Relaxed structures: HfNbW2Mo4

In HfNbW2Mo4, every W atom was replaced by Cr, Ru or Ta. Each began in the structure of HfNbW2Mo4, and the atoms and the lattice relaxed within its symmetry.

HfNbW2Mo4 (P4/mmm), relaxed in r2SCAN (VASP):
{"group": "P4/mmm", "cell": {"a": 4.53, "c": 6.415}, "sites": [["Hf", "1b", 0, 0, 0.5], ["Mo", "4i", 0, 0.5, 0.2462], ["Nb", "1c", 0.5, 0.5, 0], ["W", "1a", 0, 0, 0], ["W", "1d", 0.5, 0.5, 0.5]]}

HfNbW2Mo4 (P4/mmm), relaxed in PBEsol (VASP):
{"group": "P4/mmm", "cell": {"a": 4.499, "c": 6.369}, "sites": [["Hf", "1b", 0, 0, 0.5], ["Mo", "4i", 0, 0.5, 0.2465], ["Nb", "1c", 0.5, 0.5, 0], ["W", "1a", 0, 0, 0], ["W", "1d", 0.5, 0.5, 0.5]]}

HfNbCr2Mo4 (P4/mmm), relaxed in PBEsol (VASP):
{"group": "P4/mmm", "cell": {"a": 4.394, "c": 6.22}, "sites": [["Cr", "1a", 0, 0, 0], ["Cr", "1d", 0.5, 0.5, 0.5], ["Hf", "1b", 0, 0, 0.5], ["Mo", "4i", 0, 0.5, 0.2458], ["Nb", "1c", 0.5, 0.5, 0]]}

HfNbRu2Mo4 (P4/mmm), relaxed in PBEsol (VASP):
{"group": "P4/mmm", "cell": {"a": 4.446, "c": 6.292}, "sites": [["Hf", "1b", 0, 0, 0.5], ["Mo", "4i", 0, 0.5, 0.2462], ["Nb", "1c", 0.5, 0.5, 0], ["Ru", "1a", 0, 0, 0], ["Ru", "1d", 0.5, 0.5, 0.5]]}

HfNbTa2Mo4 (P4/mmm), relaxed in PBEsol (VASP):
{"group": "P4/mmm", "cell": {"a": 4.538, "c": 6.447}, "sites": [["Hf", "1b", 0, 0, 0.5], ["Mo", "4i", 0, 0.5, 0.2458], ["Nb", "1c", 0.5, 0.5, 0], ["Ta", "1a", 0, 0, 0], ["Ta", "1d", 0.5, 0.5, 0.5]]}

HfNbCr2Mo4 (P4/mmm), held on the lattice of HfNbW2Mo4, relaxed in r2SCAN (VASP):
{"group": "P4/mmm", "cell": {"a": 4.53, "c": 6.414}, "sites": [["Cr", "1a", 0, 0, 0], ["Cr", "1d", 0.5, 0.5, 0.5], ["Hf", "1b", 0, 0, 0.5], ["Mo", "4i", 0, 0.5, 0.2443], ["Nb", "1c", 0.5, 0.5, 0]]}

HfNbCr2Mo4 (P4/mmm), held on the lattice of HfNbW2Mo4, relaxed in PBEsol (VASP):
{"group": "P4/mmm", "cell": {"a": 4.499, "c": 6.369}, "sites": [["Cr", "1a", 0, 0, 0], ["Cr", "1d", 0.5, 0.5, 0.5], ["Hf", "1b", 0, 0, 0.5], ["Mo", "4i", 0, 0.5, 0.2447], ["Nb", "1c", 0.5, 0.5, 0]]}
